Relaxed structures from a DFT study of Co on Ti's site in PbTiO3 (P4mm)

They can include metastable forms and reference structures, such as a clean host or a free molecule. Learned potentials proposed many of the starting structures, and made any amorphous part.

A periodic cell (CoO36Pb12Ti11, charge -1, atomic moments summing to 3.9 μB), relaxed in r2SCAN:
60
Lattice="7.6846 -3.8423 4.4826 3.8423 7.6846 -4.4826 -3.8423 7.6846 4.4826" pbc="T T T"
Pb 3.885 7.728 -4.339
O 3.835 5.751 -2.801
Ti 5.763 5.782 -2.336
O 1.932 1.919 -0.659
O 1.918 5.751 -0.602
O 5.779 5.783 -0.574
O 1.944 9.608 -0.578
Pb 0.049 3.798 0.144
Pb 7.683 3.842 0.106
Pb 0.015 7.669 0.085
Pb 3.856 7.682 0.103
Pb 7.685 7.686 0.104
Pb 0.009 11.548 0.086
Pb 3.847 11.531 0.101
Pb 3.792 3.795 0.15
O 0.004 9.604 1.64
O 1.916 -0.023 1.689
O 5.768 -0.006 1.683
O -0.023 1.917 1.69
O 3.865 1.919 1.694
O 7.679 1.91 1.666
O 5.776 3.845 1.692
O 9.586 3.835 1.688
O 1.92 3.862 1.689
O -0.001 5.772 1.676
O 3.851 5.772 1.686
O 7.688 5.769 1.673
O 1.922 7.683 1.662
O 5.765 7.685 1.688
O 3.84 9.603 1.682
O 1.92 11.53 1.665
Ti 5.741 1.918 2.148
Ti 9.599 1.917 2.12
Ti 1.925 5.745 2.141
Ti 5.772 5.758 2.133
Ti 9.63 5.764 2.141
Ti 1.916 9.607 2.111
Ti 5.764 9.609 2.125
Co 1.918 1.917 2.268
O 5.765 -1.917 3.886
O 5.754 1.924 3.909
O 1.93 5.748 3.902
O -1.909 5.775 3.878
O 5.774 5.763 3.894
O 1.923 9.602 3.871
O 5.754 9.603 3.886
O 1.928 1.926 4.009
Pb 3.819 3.824 4.568
Pb -0.055 7.73 4.625
Pb 3.817 7.698 4.567
O 5.762 3.839 6.125
O 3.836 5.754 6.132
O 5.756 7.685 6.123
O 5.751 0.007 6.172
O 3.844 1.924 6.17
O 1.917 3.844 6.167
O 0.003 5.749 6.169
Ti 5.77 1.923 6.601
Ti 1.919 5.77 6.609
Ti 5.759 5.761 6.55

A periodic cell (CoO36Pb12Ti11, charge +1, atomic moments summing to 1.9 μB), relaxed in r2SCAN:
60
Lattice="7.6846 -3.8423 4.4826 3.8423 7.6846 -4.4826 -3.8423 7.6846 4.4826" pbc="T T T"
Pb 3.853 7.694 -4.384
O 3.856 5.77 -2.79
Ti 5.767 5.777 -2.337
O 1.929 1.915 -0.586
O 1.943 5.766 -0.577
O 5.784 5.789 -0.586
O 1.953 9.612 -0.586
Pb 0.013 3.836 0.086
Pb 3.836 3.828 0.092
Pb 7.678 3.845 0.123
Pb 0.002 7.677 0.101
Pb 3.833 7.666 0.114
Pb 7.697 7.67 0.122
Pb 0.003 11.529 0.114
Pb 3.828 11.541 0.117
O 5.745 0.005 1.697
O 1.919 0.074 1.657
O 0.071 1.921 1.655
O 3.766 1.917 1.665
O 7.67 1.925 1.722
O 1.921 3.766 1.657
O 5.745 3.843 1.692
O 9.615 3.853 1.698
O 0.007 5.75 1.677
O 3.838 5.754 1.668
O 7.693 5.769 1.702
O 1.933 7.674 1.691
O 5.755 7.7 1.685
O 0.01 9.598 1.687
O 3.858 9.602 1.679
O 1.934 11.538 1.694
Co 1.92 1.919 2.006
Ti 9.613 1.925 2.143
Ti 1.921 5.751 2.136
Ti 5.756 5.764 2.146
Ti 9.621 5.763 2.146
Ti 1.927 9.604 2.148
Ti 5.757 1.925 2.154
Ti 5.76 9.604 2.213
O 1.91 1.915 3.658
O 5.759 -1.916 3.907
O 5.739 1.929 3.904
O 1.933 5.742 3.886
O -1.909 5.761 3.893
O 5.74 5.757 3.902
O 1.919 9.603 3.905
O 5.757 9.603 3.966
Pb 3.852 3.856 4.597
Pb -0.004 7.696 4.573
Pb 3.831 7.685 4.6
O 5.767 -0.004 6.154
O 3.822 1.913 6.174
O 1.91 3.826 6.173
O 5.754 3.839 6.155
O -0.005 5.766 6.154
O 3.834 5.751 6.166
O 5.761 7.685 6.182
Ti 5.765 1.918 6.616
Ti 1.915 5.765 6.629
Ti 5.769 5.766 6.619

A periodic cell (CoO36Pb12Ti11, charge +1, atomic moments summing to 3.8 μB), relaxed in r2SCAN:
60
Lattice="7.6846 -3.8423 4.4826 3.8423 7.6846 -4.4826 -3.8423 7.6846 4.4826" pbc="T T T"
Pb 3.865 7.707 -4.384
O 3.862 5.782 -2.804
Ti 5.772 5.76 -2.333
O 1.931 1.916 -0.659
O 1.951 5.736 -0.589
O 5.78 5.773 -0.58
O 1.943 9.607 -0.58
Pb 0.017 3.817 0.096
Pb 3.817 3.82 0.098
Pb 7.683 3.847 0.123
Pb 0.006 7.671 0.087
Pb 3.85 7.685 0.106
Pb 7.682 7.683 0.121
Pb 0.012 11.542 0.09
Pb 3.845 11.526 0.105
O 0.014 9.601 1.646
O 5.735 0.012 1.686
O 1.92 0.07 1.68
O 0.075 1.917 1.693
O 3.761 1.918 1.69
O 7.675 1.929 1.707
O 1.919 3.768 1.675
O 5.735 3.832 1.69
O 9.624 3.855 1.69
O 0.013 5.739 1.668
O 3.831 5.741 1.678
O 7.688 5.755 1.707
O 1.925 7.676 1.693
O 5.749 7.685 1.702
O 3.842 9.601 1.693
O 1.925 11.539 1.691
Co 1.926 1.92 2.088
Ti 9.622 1.918 2.132
Ti 1.919 5.77 2.14
Ti 1.917 9.609 2.143
Ti 5.772 1.92 2.151
Ti 5.748 5.761 2.153
Ti 9.606 5.764 2.15
Ti 5.761 9.611 2.181
O 5.785 -1.917 3.907
O 1.931 1.919 3.859
O 5.753 1.912 3.902
O -1.899 5.795 3.892
O 1.918 5.753 3.892
O 5.742 5.755 3.908
O 1.89 9.612 3.907
O 5.759 9.617 3.936
Pb 3.828 3.831 4.58
Pb -0.025 7.703 4.579
Pb 3.828 7.693 4.583
O 5.762 3.828 6.129
O 3.826 5.764 6.135
O 5.767 7.698 6.139
O 5.778 -0.011 6.166
O 3.834 1.906 6.179
O 1.907 3.84 6.177
O -0.005 5.777 6.162
Ti 5.769 1.926 6.612
Ti 1.92 5.767 6.625
Ti 5.765 5.764 6.56

A periodic cell (CoO36Pb12Ti11, charge +3), relaxed in r2SCAN:
60
Lattice="7.6846 -3.8423 4.4826 3.8423 7.6846 -4.4826 -3.8423 7.6846 4.4826" pbc="T T T"
Pb 3.882 7.679 -4.362
O 3.863 5.743 -2.821
Ti 5.761 5.761 -2.339
O 1.951 1.927 -0.574
O 1.992 5.742 -0.59
O 5.757 5.743 -0.579
O 2 9.628 -0.608
Pb 7.684 3.839 0.14
Pb 0.034 3.854 0.115
Pb 0.009 7.687 0.097
Pb 3.861 7.708 0.112
Pb 7.675 7.689 0.123
Pb 0.008 11.511 0.097
Pb 3.855 11.481 0.142
Pb 3.824 3.83 0.189
O 0.073 1.934 1.581
O 5.725 0.009 1.715
O 1.9 0.056 1.696
O 3.726 1.92 1.702
O 7.671 1.924 1.718
O 1.918 3.792 1.662
O 5.733 3.835 1.707
O 9.631 3.849 1.694
O 0.021 5.765 1.658
O 3.837 5.759 1.653
O 7.694 5.771 1.696
O 1.952 7.682 1.685
O 5.748 7.702 1.674
O 0.021 9.598 1.672
O 3.86 9.601 1.653
O 1.951 11.524 1.675
Co 1.887 1.932 1.96
Ti 9.635 1.909 2.123
Ti 1.914 5.775 2.142
Ti 5.754 5.769 2.149
Ti 9.625 5.764 2.111
Ti 1.917 9.605 2.148
Ti 5.781 1.92 2.172
Ti 5.772 9.606 2.211
O 1.735 1.968 3.652
O 5.772 -1.938 3.909
O 5.791 1.922 3.92
O -1.868 5.751 3.881
O 1.914 5.768 3.903
O 5.734 5.769 3.9
O 1.882 9.612 3.915
O 5.755 9.608 3.965
Pb 3.831 3.855 4.597
Pb -0.03 7.69 4.649
Pb 3.821 7.678 4.631
O 5.774 -0.001 6.13
O -0.009 5.751 6.133
O 3.824 1.913 6.17
O 1.899 3.825 6.156
O 5.761 3.843 6.151
O 3.832 5.752 6.164
O 5.758 7.677 6.169
Ti 5.776 1.926 6.597
Ti 1.92 5.758 6.635
Ti 5.776 5.764 6.627

A periodic cell (CoO36Pb12Ti11, charge +3, atomic moments summing to 1.9 μB), relaxed in r2SCAN:
60
Lattice="7.6846 -3.8423 4.4826 3.8423 7.6846 -4.4826 -3.8423 7.6846 4.4826" pbc="T T T"
Pb 3.851 7.688 -4.353
O 3.858 5.771 -2.806
Ti 5.771 5.754 -2.343
O 1.955 1.945 -0.59
O 1.97 5.715 -0.569
O 5.779 5.747 -0.587
O 1.952 9.62 -0.576
Pb -0.017 3.842 0.132
Pb 3.84 3.827 0.147
Pb -0.005 7.683 0.111
Pb 3.829 7.678 0.106
Pb 7.686 7.668 0.134
Pb -0.009 11.523 0.119
Pb 3.832 11.54 0.114
Pb 7.687 3.844 0.154
O 1.918 0.089 1.649
O 0.083 1.925 1.645
O 3.758 1.92 1.636
O 1.921 3.752 1.614
O 5.737 0.005 1.694
O 7.672 1.928 1.717
O 5.739 3.835 1.694
O 9.625 3.851 1.716
O 0.008 5.738 1.669
O 3.831 5.742 1.655
O 7.692 5.764 1.703
O 1.936 7.675 1.711
O 5.748 7.697 1.692
O 0.012 9.599 1.668
O 3.851 9.607 1.669
O 1.927 11.54 1.684
Co 1.924 1.927 1.977
Ti 9.626 1.908 2.147
Ti 1.919 5.779 2.133
Ti 5.745 5.772 2.146
Ti 1.924 9.615 2.142
Ti 5.773 1.918 2.151
Ti 9.609 5.762 2.153
Ti 5.754 9.609 2.21
O 1.947 1.962 3.635
O 5.776 -1.925 3.91
O 5.764 1.918 3.907
O 1.941 5.729 3.887
O 5.726 5.749 3.902
O -1.914 5.767 3.897
O 1.897 9.644 3.91
O 5.768 9.623 3.966
Pb 3.854 3.855 4.611
Pb -0.009 7.687 4.592
Pb 3.821 7.682 4.62
O -0.006 5.766 6.143
O 3.834 5.751 6.148
O 5.76 -0.008 6.158
O 3.817 1.911 6.156
O 1.909 3.828 6.166
O 5.756 3.838 6.158
O 5.755 7.686 6.166
Ti 5.757 1.926 6.618
Ti 1.915 5.757 6.625
Ti 5.771 5.769 6.618

A periodic cell (CoO36Pb12Ti11, charge -3, atomic moments summing to 2.1 μB), relaxed in r2SCAN:
60
Lattice="7.6846 -3.8423 4.4826 3.8423 7.6846 -4.4826 -3.8423 7.6846 4.4826" pbc="T T T"
Pb 3.869 7.71 -4.336
O 3.833 5.734 -2.817
Ti 5.776 5.747 -2.343
O 1.924 1.924 -0.651
O 1.907 5.737 -0.614
O 5.765 5.767 -0.568
O 1.94 9.603 -0.581
Pb 3.946 7.787 0.041
Pb 7.697 3.845 0.09
Pb 0.011 7.671 0.099
Pb 7.6 7.763 0.055
Pb 3.908 11.461 0.06
Pb -0.003 11.551 0.073
Pb 0.038 3.802 0.167
Pb 3.794 3.817 0.175
O 7.695 1.908 1.635
O -0.01 9.608 1.634
O 1.91 11.513 1.647
O 1.909 -0.081 1.698
O 5.78 0.002 1.682
O -0.076 1.91 1.688
O 3.915 1.918 1.725
O 5.787 3.837 1.689
O 9.582 3.829 1.672
O 1.916 3.923 1.709
O 0.008 5.787 1.677
O 3.855 5.77 1.706
O 7.675 5.754 1.656
O 1.91 7.703 1.655
O 5.77 7.662 1.708
O 3.815 9.605 1.705
Co 1.906 1.915 2.109
Ti 9.604 1.909 2.11
Ti 5.771 5.754 2.139
Ti 9.597 5.781 2.124
Ti 1.9 9.608 2.114
Ti 5.766 9.612 2.058
Ti 5.764 1.918 2.154
Ti 1.94 5.784 2.151
O 5.781 -1.923 3.899
O 5.769 1.922 3.929
O -1.902 5.773 3.895
O 1.926 5.767 3.926
O 5.794 5.765 3.904
O 1.903 9.607 3.883
O 5.761 9.601 3.851
O 1.931 1.913 4.255
Pb 3.727 3.731 4.512
Pb 3.842 7.692 4.557
Pb -0.058 7.716 4.653
O 5.772 3.843 6.14
O 3.838 5.767 6.136
O 5.755 7.681 6.106
O 5.758 0.016 6.186
O 3.872 1.928 6.188
O 1.923 3.869 6.186
O 0.011 5.748 6.185
Ti 5.741 5.745 6.542
Ti 5.781 1.929 6.612
Ti 1.929 5.777 6.618

A periodic cell (CoO36Pb12Ti11, charge -2, atomic moments summing to 2.9 μB), relaxed in r2SCAN:
60
Lattice="7.6846 -3.8423 4.4826 3.8423 7.6846 -4.4826 -3.8423 7.6846 4.4826" pbc="T T T"
Pb 3.885 7.724 -4.326
O 3.831 5.732 -2.805
Ti 5.774 5.758 -2.337
O 1.922 1.917 -0.657
O 1.906 5.742 -0.612
O 5.774 5.771 -0.57
O 1.939 9.61 -0.585
Pb 7.691 3.845 0.093
Pb 0.009 7.67 0.089
Pb 3.925 7.761 0.057
Pb 7.618 7.751 0.064
Pb 0.003 11.546 0.079
Pb 3.905 11.464 0.064
Pb 0.047 3.798 0.166
Pb 3.79 3.806 0.162
O 7.687 1.907 1.644
O -0.006 9.605 1.637
O 1.915 -0.077 1.691
O 5.778 -0.007 1.684
O -0.067 1.914 1.683
O 3.907 1.922 1.696
O 5.788 3.845 1.69
O 9.576 3.831 1.682
O 1.922 3.919 1.688
O 0.001 5.789 1.675
O 3.859 5.778 1.695
O 7.679 5.764 1.657
O 1.913 7.7 1.65
O 5.769 7.675 1.702
O 3.827 9.6 1.702
O 1.915 11.513 1.654
Ti 5.754 1.917 2.146
Ti 9.6 1.912 2.116
Ti 1.937 5.772 2.14
Ti 5.771 5.757 2.137
Ti 9.61 5.778 2.128
Ti 1.904 9.605 2.118
Ti 5.767 9.612 2.087
Co 1.917 1.917 2.22
O 5.773 -1.921 3.899
O 5.758 1.922 3.912
O -1.905 5.774 3.889
O 1.93 5.763 3.908
O 5.79 5.772 3.895
O 1.912 9.601 3.878
O 5.759 9.599 3.859
O 1.931 1.928 4.171
Pb 3.737 3.739 4.519
Pb 3.83 7.687 4.561
Pb -0.058 7.722 4.651
O 5.768 3.842 6.137
O 3.835 5.764 6.139
O 5.755 7.68 6.114
O 5.748 0.02 6.178
O 3.861 1.932 6.188
O 1.926 3.86 6.188
O 0.013 5.737 6.181
Ti 5.741 5.746 6.548
Ti 5.778 1.93 6.613
Ti 1.926 5.774 6.624

A periodic cell (CoO36Pb12Ti11, atomic moments summing to 2.9 μB), relaxed in r2SCAN:
60
Lattice="7.6846 -3.8423 4.4826 3.8423 7.6846 -4.4826 -3.8423 7.6846 4.4826" pbc="T T T"
Pb 3.88 7.722 -4.365
O 3.852 5.769 -2.801
Ti 5.768 5.786 -2.333
O 1.929 1.916 -0.67
O 1.935 5.743 -0.597
O 5.784 5.788 -0.578
O 1.952 9.611 -0.589
Pb 0.036 3.806 0.112
Pb 3.801 3.807 0.114
Pb 7.682 3.848 0.121
Pb 0.018 7.668 0.088
Pb 3.853 7.69 0.109
Pb 7.675 7.694 0.112
Pb 3.848 11.524 0.112
Pb 0.019 11.552 0.096
O 0.011 9.602 1.641
O 5.747 0.003 1.684
O 1.921 0.051 1.703
O 0.059 1.919 1.703
O 3.78 1.921 1.707
O 7.669 1.923 1.696
O 1.919 3.785 1.696
O 5.749 3.84 1.684
O 9.611 3.847 1.686
O 0.008 5.752 1.666
O 3.839 5.755 1.677
O 7.695 5.763 1.698
O 1.922 7.674 1.686
O 5.757 7.685 1.698
O 3.84 9.601 1.7
O 1.925 11.538 1.693
Co 1.921 1.92 2.127
Ti 5.739 1.921 2.143
Ti 9.609 1.92 2.123
Ti 1.924 5.741 2.137
Ti 5.76 5.758 2.141
Ti 9.632 5.765 2.139
Ti 1.915 9.606 2.137
Ti 5.762 9.608 2.163
O 5.79 -1.914 3.904
O 1.927 1.919 3.896
O 5.742 1.924 3.896
O 1.926 5.737 3.89
O -1.898 5.782 3.89
O 5.752 5.755 3.9
O 1.891 9.606 3.901
O 5.755 9.606 3.92
Pb 3.817 3.819 4.569
Pb -0.04 7.717 4.599
Pb 3.821 7.698 4.577
O 5.762 3.828 6.124
O 3.827 5.759 6.131
O 5.76 7.693 6.129
O 5.77 -0.002 6.163
O 3.839 1.912 6.183
O 1.913 3.839 6.181
O -0.001 5.764 6.169
Ti 5.763 5.76 6.543
Ti 5.772 1.92 6.609
Ti 1.921 5.768 6.622

A periodic cell (CoO36Pb12Ti11, atomic moments summing to 4.8 μB), relaxed in r2SCAN:
60
Lattice="7.6846 -3.8423 4.4826 3.8423 7.6846 -4.4826 -3.8423 7.6846 4.4826" pbc="T T T"
Pb 3.876 7.716 -4.363
O 3.848 5.764 -2.803
Ti 5.764 5.771 -2.331
O 1.932 1.921 -0.653
O 1.935 5.753 -0.599
O 5.773 5.772 -0.574
O 1.943 9.604 -0.579
Pb 0.034 3.808 0.116
Pb 3.809 3.81 0.122
Pb 7.679 3.844 0.11
Pb 0.007 7.668 0.088
Pb 3.842 7.67 0.112
Pb 7.692 7.671 0.118
Pb 0.008 11.545 0.089
Pb 3.832 11.54 0.109
O 0.008 9.602 1.645
O 1.919 0.009 1.681
O 5.752 0.003 1.687
O 0.015 1.917 1.683
O 3.828 1.919 1.688
O 7.678 1.922 1.686
O 1.921 3.833 1.679
O 5.756 3.84 1.696
O 9.606 3.846 1.688
O 0.004 5.755 1.675
O 3.84 5.759 1.69
O 7.687 5.76 1.692
O 1.923 7.681 1.674
O 5.759 7.687 1.694
O 3.844 9.602 1.686
O 1.922 11.533 1.673
Ti 9.61 1.917 2.124
Ti 1.918 5.758 2.146
Ti 5.76 5.762 2.145
Ti 9.619 5.763 2.146
Ti 1.917 9.608 2.127
Co 1.923 1.92 2.168
Ti 5.759 1.919 2.154
Ti 5.763 9.611 2.159
O 5.773 -1.918 3.894
O 1.927 1.918 3.91
O 5.759 1.915 3.91
O -1.905 5.774 3.881
O 1.918 5.758 3.902
O 5.756 5.758 3.903
O 1.91 9.606 3.886
O 5.76 9.613 3.915
Pb 3.84 3.841 4.582
Pb -0.038 7.717 4.6
Pb 3.824 7.696 4.576
O 5.758 3.836 6.13
O 3.833 5.759 6.136
O 5.761 7.691 6.134
O 5.765 -0.004 6.167
O 3.836 1.913 6.168
O 1.914 3.839 6.166
O -0.003 5.761 6.168
Ti 5.767 1.925 6.604
Ti 1.921 5.766 6.617
Ti 5.766 5.766 6.561

A periodic cell (CoO36Pb12Ti11, charge +2, atomic moments summing to 2.8 μB), relaxed in r2SCAN:
60
Lattice="7.6846 -3.8423 4.4826 3.8423 7.6846 -4.4826 -3.8423 7.6846 4.4826" pbc="T T T"
Pb 3.847 7.691 -4.367
O 3.858 5.774 -2.795
Ti 5.77 5.764 -2.346
O 1.933 1.917 -0.582
O 1.953 5.756 -0.572
O 5.79 5.781 -0.592
O 1.944 9.61 -0.579
Pb 0.001 3.839 0.107
Pb 3.836 3.832 0.107
Pb 7.681 3.846 0.137
Pb -0.003 7.68 0.107
Pb 3.835 7.672 0.111
Pb 7.693 7.671 0.133
Pb -0.001 11.524 0.116
Pb 3.831 11.535 0.111
O 1.92 0.083 1.642
O 3.759 1.917 1.641
O 1.921 3.758 1.637
O 5.739 0.005 1.696
O 0.082 1.92 1.653
O 7.67 1.927 1.722
O 5.74 3.84 1.692
O 9.618 3.855 1.702
O 0.006 5.747 1.676
O 3.835 5.752 1.662
O 7.691 5.767 1.705
O 1.934 7.674 1.696
O 5.752 7.699 1.691
O 0.01 9.597 1.685
O 3.856 9.602 1.676
O 1.932 11.538 1.694
Co 1.926 1.922 1.978
Ti 9.618 1.919 2.148
Ti 1.92 5.764 2.13
Ti 5.749 5.767 2.15
Ti 1.927 9.605 2.146
Ti 5.766 1.923 2.151
Ti 9.611 5.763 2.151
Ti 5.758 9.608 2.215
O 1.945 1.927 3.636
O 5.765 -1.92 3.907
O 5.747 1.923 3.904
O 1.931 5.746 3.884
O -1.907 5.776 3.898
O 5.732 5.754 3.905
O 1.913 9.609 3.909
O 5.761 9.614 3.971
Pb 3.849 3.851 4.602
Pb 0 7.689 4.585
Pb 3.832 7.682 4.611
O -0.004 5.767 6.143
O 5.768 -0.007 6.161
O 3.818 1.912 6.168
O 1.907 3.826 6.169
O 5.751 3.837 6.154
O 3.833 5.75 6.158
O 5.76 7.686 6.183
Ti 5.761 1.925 6.62
Ti 1.917 5.759 6.624
Ti 5.768 5.764 6.626

A periodic cell (CoO36Pb12Ti11, charge +2, atomic moments summing to 4.6 μB), relaxed in r2SCAN:
60
Lattice="7.6846 -3.8423 4.4826 3.8423 7.6846 -4.4826 -3.8423 7.6846 4.4826" pbc="T T T"
Pb 3.853 7.697 -4.392
O 3.868 5.782 -2.803
Ti 5.77 5.753 -2.321
O 1.934 1.936 -0.669
O 1.937 5.701 -0.591
O 5.78 5.773 -0.567
O 1.95 9.636 -0.577
Pb 0.025 3.813 0.131
Pb 3.823 3.822 0.092
Pb 7.686 3.849 0.127
Pb -0.005 7.673 0.075
Pb 3.838 7.681 0.117
Pb 7.674 7.688 0.133
Pb 0.022 11.547 0.104
Pb 3.855 11.526 0.124
O 0.013 5.727 1.647
O 0.014 9.608 1.629
O 5.729 0.014 1.661
O 1.914 0.079 1.694
O 0.081 1.924 1.684
O 3.755 1.913 1.692
O 7.679 1.924 1.696
O 1.918 3.761 1.685
O 5.737 3.825 1.706
O 9.629 3.858 1.703
O 3.825 5.739 1.683
O 7.687 5.76 1.701
O 1.915 7.675 1.685
O 5.744 7.684 1.692
O 3.84 9.6 1.696
O 1.929 11.541 1.705
Co 1.922 1.918 2.083
Ti 9.622 1.914 2.128
Ti 1.915 5.778 2.14
Ti 1.911 9.602 2.143
Ti 5.783 1.916 2.151
Ti 5.745 5.763 2.153
Ti 9.597 5.766 2.154
Ti 5.759 9.608 2.182
O 5.811 -1.881 3.902
O 1.927 1.93 3.865
O 5.771 1.874 3.904
O -1.879 5.787 3.888
O 1.894 5.768 3.892
O 5.751 5.774 3.909
O 1.869 9.59 3.907
O 5.767 9.605 3.935
Pb 3.825 3.826 4.577
Pb -0.045 7.701 4.616
Pb 3.829 7.689 4.577
O 5.782 -0.013 6.15
O 5.767 3.828 6.13
O 3.829 5.769 6.122
O 5.773 7.699 6.122
O 3.839 1.903 6.174
O 1.912 3.843 6.187
O -0.008 5.783 6.163
Ti 5.767 5.769 6.542
Ti 5.771 1.927 6.603
Ti 1.927 5.775 6.618

A periodic cell (CoO69Pb23Ti22, charge -1, atomic moments summing to 3.9 μB), relaxed in r2SCAN:
115
Lattice="-11.5269 3.8423 0 0 -11.5269 4.4826 -3.8423 7.6846 8.9651" pbc="T T T"
Pb -11.481 3.886 0.163
O -3.845 -1.933 1.682
O -9.606 -0.004 1.676
O -5.758 -0.006 1.683
O -1.935 -0.012 1.7
O -11.533 1.901 1.699
O -7.677 1.903 1.696
O -3.842 1.913 1.678
O -9.605 3.814 1.697
Ti -9.607 -1.919 2.13
Ti -5.764 -1.924 2.14
Ti -1.922 -1.927 2.142
Ti -5.757 1.919 2.136
Ti -9.603 1.935 2.151
Ti -1.905 1.918 2.151
O -9.604 -5.767 3.835
O -5.758 -5.763 3.885
O -1.931 -5.758 3.896
O -9.609 -1.914 3.887
O -5.756 -1.913 3.895
O -1.925 -1.921 3.9
O -9.603 1.929 3.915
O -5.758 1.92 3.896
O -1.914 1.92 3.917
O -9.601 5.765 4.023
Pb -3.843 -7.688 4.598
Pb -7.731 -7.639 4.644
Pb -11.485 -3.891 4.644
Pb -7.736 -3.891 4.642
Pb -3.855 -3.843 4.59
Pb -11.531 -0.008 4.59
Pb -7.688 -0.009 4.586
Pb -3.84 0.002 4.583
Pb -11.515 3.85 4.586
Pb -3.844 3.846 4.583
Pb -7.693 3.851 4.585
O -5.747 -7.692 6.181
O -1.937 -7.682 6.179
O -11.553 -5.767 6.182
O -7.659 -5.764 6.179
O -3.844 -5.757 6.157
O -9.607 -3.819 6.176
O -5.749 -3.834 6.178
O -1.927 -3.837 6.162
O -11.535 -1.905 6.174
O -7.68 -1.903 6.174
O -3.84 -1.912 6.161
O -9.607 0 6.156
O -5.758 0.006 6.157
O -11.528 1.921 6.163
O -7.684 1.92 6.16
O -3.843 1.924 6.158
O -13.449 3.845 6.163
O -9.605 3.838 6.174
O -5.762 3.843 6.162
O -11.53 5.764 6.175
O -7.679 5.763 6.179
O -13.448 7.686 6.158
Ti -5.782 -5.764 6.63
Ti -1.928 -5.764 6.612
Ti -9.607 -1.939 6.627
Ti -5.764 -1.917 6.614
Ti -1.921 -1.918 6.614
Ti -9.605 1.915 6.609
Ti -5.765 1.925 6.61
Ti -13.449 5.768 6.614
Ti -9.603 5.765 6.613
Ti -5.759 5.764 6.625
Co -9.606 -5.766 6.759
O -5.771 -5.765 8.395
O -13.452 -1.927 8.372
O -9.604 -1.932 8.391
O -5.767 -1.918 8.372
O -13.449 1.922 8.373
O -9.602 1.915 8.368
O -5.767 1.92 8.368
O -13.451 5.769 8.37
O -9.603 5.759 8.373
O -5.767 5.752 8.38
O -13.447 9.596 8.37
Pb -7.7 -3.854 9.067
Pb -11.514 -3.849 9.066
Pb -3.853 -3.848 9.058
Pb -11.523 -0.009 9.056
Pb -7.686 -0.005 9.066
Pb -3.851 0.009 9.058
Pb -7.683 3.841 9.067
Pb -11.521 3.853 9.054
Pb -3.841 3.854 9.076
Pb -11.523 7.696 9.073
Pb -7.675 7.682 9.077
O -3.841 -5.765 10.641
O -5.761 -3.845 10.645
O -11.525 -1.921 10.642
O -7.686 -1.918 10.648
O -3.85 -1.92 10.619
O -13.448 -0.008 10.618
O -9.605 -0.001 10.639
O -5.767 -0.001 10.639
O -11.521 1.921 10.616
O -7.687 1.919 10.642
O -3.847 1.921 10.643
O -13.449 3.848 10.617
O -9.606 3.841 10.638
O -5.769 3.836 10.645
O -11.526 5.763 10.642
O -9.605 -3.839 10.66
Ti -13.445 -1.921 11.096
Ti -9.605 -1.918 11.109
Ti -5.765 -1.924 11.099
Ti -13.448 1.921 11.051
Ti -9.607 1.92 11.095
Ti -5.765 1.917 11.107
O -9.597 -1.931 12.863
O -5.77 -1.929 12.854
